Ag2Mn2AsSb (P4mm)

This crystal was built from Cu2Mn2AsSb (P4mm; itself made from Cu2As by substitution) by replacing Cu by Ag.

The geometry is from PBEsol (VASP, 500 eV cutoff) under symmetry constraints. Values from the machine-learned potential PET-OMat-S follow a separate relaxation.

Computing times, on virtual CPUs of a shared server
Method | k-points | One run
PBEsol (VASP) | 9×9×5 | 2.9 min on 1 CPU
PET-OMat-S | n/a | under 1 s on 1 CPU
One run is the wall time to compute the 6-atom cell from scratch, at fixed geometry with those k-points, plus any analysis of its bands, orbitals and charges, which differs between methods.

A machine-learned potential finds that this structure, once disturbed, distorts and gains at least 46 meV per atom. The density of states is a broadened average over interpolated bands, and can be 20% or more from the value at the Fermi level itself. The formation energy's elemental references include antiferromagnetic fcc Mn. Bulk Ag2Mn2AsSb was computed with one antiparallel order, which can lower its symmetry. At its relaxed geometry under PBEsol, the parallel order ends about 140 meV per magnetic atom higher, and no other order was tried.

{"space_group": "P4mm (No. 99)", "abc_angstrom": [3.867, 3.867, 7.025], "angles": [90, 90, 90], "sites": [["Mn", "1b", 0.5, 0.5, 0.643], ["Mn", "1a", 0, 0, 0.3335], ["Ag", "2c", 0, 0.5, 0.0102], ["As", "1b", 0.5, 0.5, 0.2986], ["Sb", "1a", 0, 0, 0.7044]]}

At 0 K, PET-OMat-S finds a vibration that is very soft or unstable. In PBEsol it is unstable against its elements.

Property | PBEsol | PET-OMat-S
Formation energy (eV/atom) | 0.160 | 0.139
Spin moment per atom (μB) | 0.03 | n/a
Volume per atom (Å³) | 17.51 | 18.77
Bulk modulus (GPa) | n/a | 68
Density of states at E_F (states/eV per atom) | 0.38 | n/a

It has no band gap in PBEsol, and the states at the Fermi level are mainly Mn d.